Relaxed structures: MgCd2O3

Films of MgCd2O3 with (10-10) faces were cut to different thicknesses. Each has the bulk's composition, and bare surfaces. Indices refer to the conventional cell of the ordered crystal (P-3m1). The in-plane lattice was held at the bulk's, and all atoms relaxed.

MgCd2O3 (P-3m1), relaxed in PBE (VASP):
{"group": "P-3m1", "cell": {"a": 3.242, "c": 8.112}, "sites": [["Cd", "2d", "1/3", "2/3", 0.3228], ["Mg", "1a", 0, 0, 0], ["O", "1b", 0, 0, 0.5], ["O", "2d", "1/3", "2/3", 0.8597]]}

The (10-10) surface of MgCd2O3 (P-3m1), 5.6 Å film, relaxed in PBE (VASP):
12
Lattice="3.2424 0 0 0 8.1115 0 0 0 17.68" pbc="T T F"
O 0 0.654 6.412
Cd 0 2.727 6.382
O 1.621 4.138 6.927
Mg 1.621 0.388 7.523
Cd 0 5.55 7.709
O 1.621 6.816 8.564
O 0 1.295 9.116
Cd 1.621 2.561 9.971
Mg 0 7.723 10.157
O 0 3.973 10.753
Cd 1.621 5.385 11.297
O 1.621 7.457 11.268

The (10-10) surface of MgCd2O3 (P-3m1), 8.4 Å film, relaxed in PBE (VASP):
18
Lattice="3.2424 0 0 0 8.1115 0 0 0 20.4879" pbc="T T F"
Cd 0 2.571 6.615
O 0 7.223 6.739
O 1.621 3.887 7.306
Mg 1.621 7.958 7.593
Cd 0 5.482 8.038
O 0 1.211 8.38
Cd 1.621 2.65 9.416
O 1.621 6.964 9.378
Mg 0 0 10.244
O 0 4.056 10.244
O 1.621 1.148 11.11
Cd 1.621 5.461 11.071
O 0 6.9 12.107
Cd 0 2.63 12.45
Mg 1.621 0.154 12.895
O 1.621 4.225 13.182
O 0 0.889 13.749
Cd 0 5.541 13.873

The (10-10) surface of MgCd2O3 (P-3m1), 11.2 Å film, relaxed in PBE (VASP):
24
Lattice="3.2424 0 0 0 8.1115 0 0 0 23.2959" pbc="T T F"
Cd 0 2.514 6.591
O 0 7.166 6.769
O 1.621 3.834 7.233
Mg 1.621 7.906 7.625
Cd 0 5.435 8.068
O 0 1.189 8.396
Cd 1.621 2.632 9.359
O 1.621 6.959 9.419
O 0 4.115 10.127
Mg 0 8.057 10.286
Cd 1.621 5.481 11.133
O 1.621 1.155 11.168
O 0 6.956 12.128
Cd 0 2.63 12.163
Mg 1.621 0.055 13.01
O 1.621 3.996 13.169
O 0 1.153 13.876
Cd 0 5.479 13.937
O 1.621 6.923 14.9
Cd 1.621 2.676 15.228
Mg 0 0.205 15.671
O 0 4.278 16.063
O 1.621 0.945 16.526
Cd 1.621 5.597 16.705
